Relaxed structures: TaW2O8

A uniaxial stress strained TaW2O8 along [010]. Positive strain is tensile. Indices refer to the conventional cell of the ordered crystal (Amm2). The atoms and the rest of the lattice relaxed, so that the only stress is the imposed one.

TaW2O8 (Amm2), -0.8% uniaxial strain along [010], relaxed in PBEsol (VASP):
{"group": "Amm2", "cell": {"a": 3.804, "b": 6.495, "c": 10.296}, "sites": [["O", "2a", 0, 0, 0.5034], ["O", "2b", 0.5, 0, 0.0022], ["O", "2b", 0.5, 0, 0.2962], ["O", "2b", 0.5, 0, 0.6944], ["O", "4d", 0, 0.1856, 0.8545], ["O", "4d", 0, 0.1979, 0.1406], ["Ta", "2a", 0, 0, 0.3196], ["W", "2a", 0, 0, 0.0054], ["W", "2a", 0, 0, 0.6888]]}

TaW2O8 (Amm2), +0.8% uniaxial strain along [010], relaxed in PBEsol (VASP):
{"group": "Amm2", "cell": {"a": 3.803, "b": 6.599, "c": 10.233}, "sites": [["O", "2a", 0, 0, 0.5035], ["O", "2b", 0.5, 0, 0.0022], ["O", "2b", 0.5, 0, 0.2967], ["O", "2b", 0.5, 0, 0.6945], ["O", "4d", 0, 0.1859, 0.8548], ["O", "4d", 0, 0.1982, 0.1399], ["Ta", "2a", 0, 0, 0.3189], ["W", "2a", 0, 0, 0.0055], ["W", "2a", 0, 0, 0.6892]]}

TaW2O8 (Amm2), +1.6% uniaxial strain along [010], relaxed in PBEsol (VASP) (doubtful):
{"group": "Amm2", "cell": {"a": 3.803, "b": 6.652, "c": 10.204}, "sites": [["O", "2a", 0, 0, 0.5036], ["O", "2b", 0.5, 0, 0.0021], ["O", "2b", 0.5, 0, 0.297], ["O", "2b", 0.5, 0, 0.6945], ["O", "4d", 0, 0.1858, 0.8549], ["O", "4d", 0, 0.198, 0.1397], ["Ta", "2a", 0, 0, 0.3186], ["W", "2a", 0, 0, 0.0055], ["W", "2a", 0, 0, 0.6894]]}

TaW2O8 (Amm2), +1.6% uniaxial strain along [010], other dimensions held, relaxed in PBEsol (VASP):
{"group": "Amm2", "cell": {"a": 3.804, "b": 6.652, "c": 10.264}, "sites": [["O", "2a", 0, 0, 0.5035], ["O", "2b", 0.5, 0, 0.0023], ["O", "2b", 0.5, 0, 0.2969], ["O", "2b", 0.5, 0, 0.6941], ["O", "4d", 0, 0.1851, 0.8546], ["O", "4d", 0, 0.1982, 0.1394], ["Ta", "2a", 0, 0, 0.3197], ["W", "2a", 0, 0, 0.0059], ["W", "2a", 0, 0, 0.6894]]}
